Relaxed structures from a DFT study of Ge on In's site in InSb (F-43m)

They can include metastable forms and reference structures, such as a clean host or a free molecule. Learned potentials proposed many of the starting structures, and made any amorphous part.

A periodic cell (GeIn26Sb27, charge +1), relaxed in r2SCAN+rVV10:
54
Lattice="9.7811 0 -9.7811 0 9.7811 -9.7811 9.7811 9.7811 0" pbc="T T T"
Sb 11.342 11.351 -17.995
Sb 17.993 17.996 -17.994
Sb 14.678 14.677 -17.931
Sb 11.413 8.156 -14.655
Sb 8.152 11.41 -14.657
Sb 14.675 11.417 -14.67
Sb 11.416 14.673 -14.671
Sb 17.931 14.675 -14.673
Sb 14.672 17.938 -14.672
In 6.52 6.52 -13.04
In 9.782 9.782 -13.027
In 13.041 13.038 -13.037
Sb 11.405 4.908 -11.408
Sb 8.146 8.152 -11.415
Sb 14.656 8.154 -11.41
Sb 4.901 11.413 -11.401
Sb 11.41 11.415 -11.411
Sb 8.155 14.658 -11.412
Sb 14.663 14.679 -11.412
Sb 17.994 11.348 -11.349
Sb 11.355 18 -11.347
In 6.527 3.253 -9.757
In 9.78 6.539 -9.781
In 6.534 9.781 -9.779
In 13.027 9.781 -9.78
In 9.782 13.032 -9.778
Ge 9.78 19.553 -9.781
In 3.257 6.531 -9.744
Sb 8.15 4.907 -8.159
Sb 14.658 11.41 -8.157
Sb 11.409 14.661 -8.151
Sb 4.906 8.158 -8.146
Sb 11.412 8.15 -8.148
Sb 8.152 11.412 -8.149
In 6.528 0.029 -6.528
In 3.266 3.262 -6.518
In 9.744 3.258 -6.528
In 0.031 6.529 -6.52
In 6.519 6.513 -6.514
In 13.045 6.524 -6.52
In 3.253 9.757 -6.525
In 9.779 9.777 -6.53
In 6.527 13.041 -6.523
Sb 4.89 4.888 -4.891
Sb 8.154 8.148 -4.901
Sb 11.407 11.409 -4.907
In 3.258 0.033 -3.253
In 0.033 3.251 -3.251
In 6.515 3.261 -3.261
In 3.267 6.513 -3.262
In 9.764 6.524 -3.251
In 6.528 9.747 -3.254
In 3.247 3.257 -0.025
In 6.528 6.526 -0.032

A periodic cell (GeIn26Sb27, charge -1), relaxed in r2SCAN+rVV10 with forces of up to 0.14 eV/Å left:
54
Lattice="9.7811 0 -9.7811 0 9.7811 -9.7811 9.7811 9.7811 0" pbc="T T T"
In 16.317 16.33 -19.449
Sb 11.259 11.301 -18.095
Sb 14.633 14.616 -17.947
Sb 17.881 18.026 -17.815
In 12.976 9.807 -16.372
In 16.288 13.038 -16.273
In 13.038 16.265 -16.301
In 19.496 16.314 -16.283
Sb 11.4 8.16 -14.682
Sb 8.128 11.441 -14.65
Sb 14.67 11.355 -14.673
Sb 11.395 14.617 -14.704
Sb 14.679 17.874 -14.665
Sb 17.949 14.63 -14.629
In 13.073 13.039 -13.054
In 6.537 6.49 -13.026
In 13.073 6.591 -13.024
In 9.778 9.796 -13.047
In 16.384 9.847 -12.957
In 9.898 16.335 -13.014
Sb 11.543 18.025 -11.453
Sb 11.435 4.931 -11.414
Sb 8.151 8.16 -11.412
Sb 14.722 8.179 -11.365
Sb 4.922 11.443 -11.441
Sb 11.417 11.427 -11.412
Sb 14.718 14.628 -11.393
Sb 8.188 14.764 -11.371
Sb 18.073 11.403 -11.259
In 9.785 6.533 -9.775
In 6.517 9.795 -9.784
In 13.047 9.798 -9.768
In 9.784 13.056 -9.777
In 13.066 16.306 -9.841
Ge 9.734 19.342 -9.831
In 6.553 3.239 -9.738
Sb 4.886 8.158 -8.161
Sb 11.388 14.745 -8.171
Sb 8.149 4.928 -8.125
Sb 11.421 8.156 -8.138
Sb 8.151 11.425 -8.144
Sb 14.646 11.446 -8.116
In 9.77 3.201 -6.575
In 3.239 3.345 -6.531
In 6.542 6.589 -6.486
In 9.793 9.797 -6.509
In 6.443 0.019 -6.446
Sb 4.9 4.939 -4.88
Sb 11.438 11.446 -4.904
Sb 8.198 8.177 -4.833
In 3.337 0.019 -3.337
In 0.03 3.241 -3.217
In 6.564 3.35 -3.227
In 3.213 3.2 -0.023

A periodic cell (GeIn26Sb27, net moment 1 μB), relaxed in r2SCAN+rVV10:
54
Lattice="9.7811 0 -9.7811 0 9.7811 -9.7811 9.7811 9.7811 0" pbc="T T T"
In 16.319 16.321 -19.537
Sb 11.328 11.365 -18.015
Sb 14.664 14.665 -17.933
Sb 17.951 17.999 -17.92
In 9.773 6.529 -16.297
In 13.017 9.788 -16.324
In 16.3 13.047 -16.29
In 13.045 16.299 -16.296
Sb 11.409 8.158 -14.67
Sb 8.145 11.421 -14.661
Sb 14.679 11.397 -14.665
Sb 11.409 14.665 -14.676
Sb 17.938 14.666 -14.653
Sb 14.677 17.925 -14.668
In 6.525 6.52 -13.036
In 13.054 6.537 -13.041
In 9.781 9.787 -13.038
In 16.347 9.795 -12.993
In 13.054 13.044 -13.043
In 6.533 13.063 -13.027
In 9.813 16.324 -13.018
Sb 11.417 4.912 -11.411
Sb 8.149 8.159 -11.41
Sb 14.683 8.159 -11.399
Sb 4.902 11.422 -11.413
Sb 11.414 11.42 -11.412
Sb 8.164 14.695 -11.399
Sb 14.686 14.668 -11.405
Sb 11.432 18.003 -11.387
Sb 18.026 11.386 -11.313
In 6.531 3.253 -9.758
In 3.264 6.528 -9.784
In 9.781 6.531 -9.779
In 6.523 9.787 -9.775
In 13.04 9.784 -9.78
In 9.782 13.043 -9.776
Ge 9.778 19.493 -9.783
Sb 11.406 14.688 -8.154
Sb 8.147 4.911 -8.144
Sb 4.891 8.157 -8.149
Sb 11.414 8.154 -8.146
Sb 8.15 11.42 -8.144
Sb 14.662 11.416 -8.144
In 6.506 0.01 -6.503
In 3.256 3.276 -6.524
In 9.763 3.251 -6.534
In 6.522 6.537 -6.505
In 9.78 9.781 -6.517
Sb 4.892 4.896 -4.888
Sb 8.162 8.157 -4.872
Sb 11.417 11.414 -4.897
In 3.284 0.014 -3.276
In 0.026 3.251 -3.244
In 3.246 3.25 -0.014

A periodic cell (GeIn63Sb64, charge +1), relaxed in r2SCAN+rVV10:
128
Lattice="-13.0415 0 13.0415 0 13.0415 13.0415 -13.0415 13.0415 0" pbc="T T T"
In -3.247 3.245 0.03
In -9.792 9.794 0.04
In -3.245 0.035 3.243
In -0.039 3.247 3.246
In -6.529 3.267 3.266
In -9.773 6.512 3.268
In -3.269 6.528 3.266
In -13.007 9.792 3.251
In -6.512 9.774 3.271
In -9.793 13.01 3.251
Sb -4.891 4.891 4.891
Sb -8.15 8.15 4.893
Sb -11.41 11.412 4.911
Sb -14.673 14.672 4.911
In -9.774 3.267 6.511
In -3.27 3.267 6.53
In -13.044 6.52 6.523
In -6.522 6.518 6.52
In -16.301 9.785 6.524
In -9.773 9.773 6.53
In -3.267 9.77 6.514
In -13.041 13.043 6.542
In -6.52 13.043 6.521
In -9.786 16.302 6.525
Sb -4.893 8.148 8.149
Sb -8.151 4.89 8.15
Sb -11.416 8.154 8.153
Sb -14.675 11.412 8.157
Sb -8.152 11.418 8.153
Sb -17.934 14.667 8.154
Sb -11.41 14.676 8.159
Sb -14.666 17.931 8.151
In -9.794 0.037 9.795
In -13.006 3.245 9.795
In -6.514 3.268 9.776
In -16.299 6.525 9.783
In -9.774 6.528 9.774
In -3.268 6.511 9.773
In -19.56 9.785 9.784
In -13.04 9.787 9.783
In -6.53 9.772 9.773
In -0.03 9.792 9.794
In -16.3 13.045 9.785
In -9.786 13.04 9.784
In -3.248 13.004 9.792
In -13.044 16.3 9.786
In -6.525 16.299 9.783
In -9.782 19.559 9.785
Sb -11.413 4.911 11.412
Sb -14.675 8.162 11.408
Sb -8.152 8.152 11.417
Sb -17.927 11.412 11.41
Sb -11.414 11.414 11.414
Sb -4.91 11.41 11.41
Sb -21.174 14.673 11.415
Sb -14.67 14.671 11.414
Sb -8.159 14.675 11.409
Sb -17.931 17.933 11.419
Sb -11.409 17.927 11.411
Sb -14.67 21.173 11.41
In -9.799 3.247 13.01
In -19.562 6.522 13.038
In -13.043 6.545 13.04
In -16.3 9.787 13.044
In -9.784 9.785 13.039
In -3.247 9.792 13.005
In -19.541 13.043 13.044
In -13.042 13.042 13.042
In -6.543 13.041 13.039
In -16.297 16.3 13.04
In -9.785 16.299 13.044
In -13.041 19.543 13.042
In -19.563 19.562 13.046
Ge -13.041 26.08 13.041
Sb -24.521 14.603 14.608
Sb -14.602 24.516 14.603
Sb -14.673 4.91 14.669
Sb -17.932 8.155 14.667
Sb -11.409 8.159 14.674
Sb -21.171 11.413 14.675
Sb -14.67 11.414 14.67
Sb -8.157 11.41 14.674
Sb -17.923 14.676 14.675
Sb -11.413 14.67 14.67
Sb -4.91 14.672 14.669
Sb -21.211 17.915 14.676
Sb -14.672 17.927 14.675
Sb -8.152 17.933 14.665
Sb -17.912 21.211 14.674
Sb -11.411 21.174 14.674
In -9.784 6.525 16.3
In -13.045 9.785 16.299
In -6.522 9.784 16.298
In -16.298 13.039 16.299
In -9.785 13.043 16.299
In -19.557 16.302 16.299
In -13.039 16.298 16.299
In -16.299 19.559 16.299
Sb -14.666 8.151 17.93
Sb -17.928 11.417 17.933
Sb -11.409 11.409 17.926
Sb -21.208 14.679 17.917
Sb -14.673 14.675 17.926
Sb -8.151 14.666 17.93
Sb -24.452 17.914 17.913
Sb -17.931 17.935 17.934
Sb -11.417 17.932 17.931
Sb -21.189 21.192 17.933
Sb -14.675 21.211 17.916
Sb -17.912 24.453 17.911
In -13.043 13.039 19.541
In -9.781 9.785 19.559
In -16.298 16.299 19.559
In -26.079 19.562 19.562
In -19.561 19.563 19.562
In -19.561 26.078 19.561
Sb -14.67 11.409 21.174
Sb -17.914 14.675 21.21
Sb -11.412 14.671 21.172
Sb -21.19 17.936 21.191
Sb -14.674 17.915 21.211
Sb -24.447 21.211 21.211
Sb -17.935 21.194 21.192
Sb -21.21 24.453 21.212
Sb -17.916 17.916 24.448
Sb -14.605 14.602 24.517
Sb -21.212 21.214 24.452
Sb -24.517 24.518 24.523

A periodic cell (GeIn26Sb27, charge +1), relaxed in HSE06:
54
Lattice="9.7811 0 -9.7811 0 9.7811 -9.7811 9.7811 9.7811 0" pbc="T T T"
Sb 11.342 11.351 -17.995
Sb 17.993 17.996 -17.994
Sb 14.678 14.677 -17.931
Sb 11.413 8.156 -14.655
Sb 8.152 11.41 -14.657
Sb 14.675 11.417 -14.67
Sb 11.416 14.673 -14.671
Sb 17.931 14.675 -14.673
Sb 14.672 17.938 -14.672
In 6.52 6.52 -13.04
In 9.782 9.782 -13.027
In 13.041 13.038 -13.037
Sb 11.405 4.908 -11.408
Sb 8.146 8.152 -11.415
Sb 14.656 8.154 -11.41
Sb 4.901 11.413 -11.401
Sb 11.41 11.415 -11.411
Sb 8.155 14.658 -11.412
Sb 14.663 14.679 -11.412
Sb 17.994 11.348 -11.349
Sb 11.355 18 -11.347
In 6.527 3.253 -9.757
In 9.78 6.539 -9.781
In 6.534 9.781 -9.779
In 13.027 9.781 -9.78
In 9.782 13.032 -9.778
Ge 9.78 19.553 -9.781
In 3.257 6.531 -9.744
Sb 8.15 4.907 -8.159
Sb 14.658 11.41 -8.157
Sb 11.409 14.661 -8.151
Sb 4.906 8.158 -8.146
Sb 11.412 8.15 -8.148
Sb 8.152 11.412 -8.149
In 6.528 0.029 -6.528
In 3.266 3.262 -6.518
In 9.744 3.258 -6.528
In 0.031 6.529 -6.52
In 6.519 6.513 -6.514
In 13.045 6.524 -6.52
In 3.253 9.757 -6.525
In 9.779 9.777 -6.53
In 6.527 13.041 -6.523
Sb 4.89 4.888 -4.891
Sb 8.154 8.148 -4.901
Sb 11.407 11.409 -4.907
In 3.258 0.033 -3.253
In 0.033 3.251 -3.251
In 6.515 3.261 -3.261
In 3.267 6.513 -3.262
In 9.764 6.524 -3.251
In 6.528 9.747 -3.254
In 3.247 3.257 -0.025
In 6.528 6.526 -0.032

A periodic cell (GeIn26Sb27, net moment 1 μB), relaxed in HSE06:
54
Lattice="9.7811 0 -9.7811 0 9.7811 -9.7811 9.7811 9.7811 0" pbc="T T T"
In 16.319 16.321 -19.537
Sb 11.328 11.365 -18.015
Sb 14.664 14.665 -17.933
Sb 17.951 17.999 -17.92
In 9.773 6.529 -16.297
In 13.017 9.788 -16.324
In 16.3 13.047 -16.29
In 13.045 16.299 -16.296
Sb 11.409 8.158 -14.67
Sb 8.145 11.421 -14.661
Sb 14.679 11.397 -14.665
Sb 11.409 14.665 -14.676
Sb 17.938 14.666 -14.653
Sb 14.677 17.925 -14.668
In 6.525 6.52 -13.036
In 13.054 6.537 -13.041
In 9.781 9.787 -13.038
In 16.347 9.795 -12.993
In 13.054 13.044 -13.043
In 6.533 13.063 -13.027
In 9.813 16.324 -13.018
Sb 11.417 4.912 -11.411
Sb 8.149 8.159 -11.41
Sb 14.683 8.159 -11.399
Sb 4.902 11.422 -11.413
Sb 11.414 11.42 -11.412
Sb 8.164 14.695 -11.399
Sb 14.686 14.668 -11.405
Sb 11.432 18.003 -11.387
Sb 18.026 11.386 -11.313
In 6.531 3.253 -9.758
In 3.264 6.528 -9.784
In 9.781 6.531 -9.779
In 6.523 9.787 -9.775
In 13.04 9.784 -9.78
In 9.782 13.043 -9.776
Ge 9.778 19.493 -9.783
Sb 11.406 14.688 -8.154
Sb 8.147 4.911 -8.144
Sb 4.891 8.157 -8.149
Sb 11.414 8.154 -8.146
Sb 8.15 11.42 -8.144
Sb 14.662 11.416 -8.144
In 6.506 0.01 -6.503
In 3.256 3.276 -6.524
In 9.763 3.251 -6.534
In 6.522 6.537 -6.505
In 9.78 9.781 -6.517
Sb 4.892 4.896 -4.888
Sb 8.162 8.157 -4.872
Sb 11.417 11.414 -4.897
In 3.284 0.014 -3.276
In 0.026 3.251 -3.244
In 3.246 3.25 -0.014

A periodic cell (GeIn26Sb27, charge -1), relaxed in HSE06:
54
Lattice="9.7811 0 -9.7811 0 9.7811 -9.7811 9.7811 9.7811 0" pbc="T T T"
In 16.317 16.334 -19.452
Sb 11.267 11.306 -18.085
Sb 14.637 14.619 -17.944
Sb 17.866 18.016 -17.801
In 12.981 9.801 -16.366
In 16.289 13.037 -16.278
In 13.038 16.266 -16.303
In 19.496 16.317 -16.281
Sb 11.399 8.159 -14.677
Sb 8.127 11.44 -14.652
Sb 14.669 11.36 -14.675
Sb 11.397 14.621 -14.701
Sb 14.678 17.871 -14.666
Sb 17.942 14.634 -14.635
In 13.066 13.037 -13.054
In 6.538 6.497 -13.025
In 13.07 6.585 -13.023
In 9.778 9.8 -13.046
In 16.377 9.842 -12.963
In 9.895 16.339 -13.016
Sb 11.556 18.014 -11.466
Sb 11.433 4.925 -11.414
Sb 8.155 8.161 -11.409
Sb 14.715 8.178 -11.367
Sb 4.918 11.441 -11.439
Sb 11.415 11.425 -11.407
Sb 14.712 14.632 -11.401
Sb 8.188 14.761 -11.373
Sb 18.056 11.408 -11.276
In 9.788 6.532 -9.773
In 6.518 9.799 -9.785
In 13.051 9.803 -9.763
In 9.786 13.062 -9.774
In 13.068 16.309 -9.841
Ge 9.731 19.347 -9.833
In 6.55 3.247 -9.748
Sb 4.89 8.157 -8.161
Sb 11.394 14.745 -8.166
Sb 8.149 4.923 -8.127
Sb 11.422 8.158 -8.137
Sb 8.155 11.423 -8.145
Sb 14.656 11.445 -8.114
In 9.771 3.206 -6.571
In 3.242 3.34 -6.529
In 6.542 6.584 -6.488
In 9.797 9.802 -6.505
In 6.443 0.012 -6.44
Sb 4.902 4.935 -4.878
Sb 11.442 11.444 -4.895
Sb 8.196 8.177 -4.84
In 3.344 0.011 -3.336
In 0.023 3.247 -3.222
In 6.564 3.345 -3.225
In 3.215 3.206 -0.019

A periodic cell (GeIn26Sb27, charge +1), relaxed in DD-RSH-CAM:
54
Lattice="9.7811 0 -9.7811 0 9.7811 -9.7811 9.7811 9.7811 0" pbc="T T T"
Sb 11.342 11.351 -17.995
Sb 17.993 17.996 -17.994
Sb 14.678 14.677 -17.931
Sb 11.413 8.156 -14.655
Sb 8.152 11.41 -14.657
Sb 14.675 11.417 -14.67
Sb 11.416 14.673 -14.671
Sb 17.931 14.675 -14.673
Sb 14.672 17.938 -14.672
In 6.52 6.52 -13.04
In 9.782 9.782 -13.027
In 13.041 13.038 -13.037
Sb 11.405 4.908 -11.408
Sb 8.146 8.152 -11.415
Sb 14.656 8.154 -11.41
Sb 4.901 11.413 -11.401
Sb 11.41 11.415 -11.411
Sb 8.155 14.658 -11.412
Sb 14.663 14.679 -11.412
Sb 17.994 11.348 -11.349
Sb 11.355 18 -11.347
In 6.527 3.253 -9.757
In 9.78 6.539 -9.781
In 6.534 9.781 -9.779
In 13.027 9.781 -9.78
In 9.782 13.032 -9.778
Ge 9.78 19.553 -9.781
In 3.257 6.531 -9.744
Sb 8.15 4.907 -8.159
Sb 14.658 11.41 -8.157
Sb 11.409 14.661 -8.151
Sb 4.906 8.158 -8.146
Sb 11.412 8.15 -8.148
Sb 8.152 11.412 -8.149
In 6.528 0.029 -6.528
In 3.266 3.262 -6.518
In 9.744 3.258 -6.528
In 0.031 6.529 -6.52
In 6.519 6.513 -6.514
In 13.045 6.524 -6.52
In 3.253 9.757 -6.525
In 9.779 9.777 -6.53
In 6.527 13.041 -6.523
Sb 4.89 4.888 -4.891
Sb 8.154 8.148 -4.901
Sb 11.407 11.409 -4.907
In 3.258 0.033 -3.253
In 0.033 3.251 -3.251
In 6.515 3.261 -3.261
In 3.267 6.513 -3.262
In 9.764 6.524 -3.251
In 6.528 9.747 -3.254
In 3.247 3.257 -0.025
In 6.528 6.526 -0.032

A periodic cell (GeIn26Sb27, net moment 1 μB), relaxed in DD-RSH-CAM:
54
Lattice="9.7811 0 -9.7811 0 9.7811 -9.7811 9.7811 9.7811 0" pbc="T T T"
In 16.319 16.321 -19.537
Sb 11.328 11.365 -18.015
Sb 14.664 14.665 -17.933
Sb 17.951 17.999 -17.92
In 9.773 6.529 -16.297
In 13.017 9.788 -16.324
In 16.3 13.047 -16.29
In 13.045 16.299 -16.296
Sb 11.409 8.158 -14.67
Sb 8.145 11.421 -14.661
Sb 14.679 11.397 -14.665
Sb 11.409 14.665 -14.676
Sb 17.938 14.666 -14.653
Sb 14.677 17.925 -14.668
In 6.525 6.52 -13.036
In 13.054 6.537 -13.041
In 9.781 9.787 -13.038
In 16.347 9.795 -12.993
In 13.054 13.044 -13.043
In 6.533 13.063 -13.027
In 9.813 16.324 -13.018
Sb 11.417 4.912 -11.411
Sb 8.149 8.159 -11.41
Sb 14.683 8.159 -11.399
Sb 4.902 11.422 -11.413
Sb 11.414 11.42 -11.412
Sb 8.164 14.695 -11.399
Sb 14.686 14.668 -11.405
Sb 11.432 18.003 -11.387
Sb 18.026 11.386 -11.313
In 6.531 3.253 -9.758
In 3.264 6.528 -9.784
In 9.781 6.531 -9.779
In 6.523 9.787 -9.775
In 13.04 9.784 -9.78
In 9.782 13.043 -9.776
Ge 9.778 19.493 -9.783
Sb 11.406 14.688 -8.154
Sb 8.147 4.911 -8.144
Sb 4.891 8.157 -8.149
Sb 11.414 8.154 -8.146
Sb 8.15 11.42 -8.144
Sb 14.662 11.416 -8.144
In 6.506 0.01 -6.503
In 3.256 3.276 -6.524
In 9.763 3.251 -6.534
In 6.522 6.537 -6.505
In 9.78 9.781 -6.517
Sb 4.892 4.896 -4.888
Sb 8.162 8.157 -4.872
Sb 11.417 11.414 -4.897
In 3.284 0.014 -3.276
In 0.026 3.251 -3.244
In 3.246 3.25 -0.014

A periodic cell (GeIn26Sb27, charge -1), relaxed in DD-RSH-CAM:
54
Lattice="9.7811 0 -9.7811 0 9.7811 -9.7811 9.7811 9.7811 0" pbc="T T T"
In 16.319 16.336 -19.449
Sb 11.257 11.298 -18.094
Sb 14.636 14.617 -17.947
Sb 17.869 18.023 -17.802
In 12.976 9.804 -16.37
In 16.287 13.038 -16.277
In 13.037 16.264 -16.303
In 19.495 16.317 -16.282
Sb 11.4 8.159 -14.679
Sb 8.127 11.441 -14.652
Sb 14.668 11.355 -14.675
Sb 11.394 14.619 -14.702
Sb 14.678 17.867 -14.666
Sb 17.944 14.632 -14.634
In 13.067 13.038 -13.056
In 6.539 6.496 -13.024
In 13.072 6.587 -13.024
In 9.779 9.8 -13.047
In 16.381 9.845 -12.959
In 9.898 16.341 -13.014
Sb 11.555 18.021 -11.463
Sb 11.434 4.926 -11.415
Sb 8.155 8.161 -11.409
Sb 14.718 8.178 -11.367
Sb 4.919 11.442 -11.439
Sb 11.416 11.426 -11.408
Sb 14.713 14.63 -11.399
Sb 8.19 14.765 -11.371
Sb 18.065 11.404 -11.267
In 9.788 6.532 -9.773
In 6.518 9.799 -9.784
In 13.051 9.802 -9.765
In 9.786 13.062 -9.775
In 13.068 16.31 -9.842
Ge 9.729 19.338 -9.836
In 6.552 3.244 -9.746
Sb 4.889 8.157 -8.16
Sb 11.392 14.747 -8.168
Sb 8.149 4.925 -8.126
Sb 11.422 8.158 -8.136
Sb 8.154 11.424 -8.144
Sb 14.654 11.446 -8.115
In 9.771 3.202 -6.575
In 3.24 3.342 -6.53
In 6.542 6.585 -6.487
In 9.796 9.802 -6.506
In 6.441 0.015 -6.439
Sb 4.902 4.935 -4.879
Sb 11.441 11.444 -4.896
Sb 8.196 8.177 -4.837
In 3.345 0.014 -3.338
In 0.024 3.245 -3.219
In 6.565 3.348 -3.224
In 3.211 3.202 -0.019
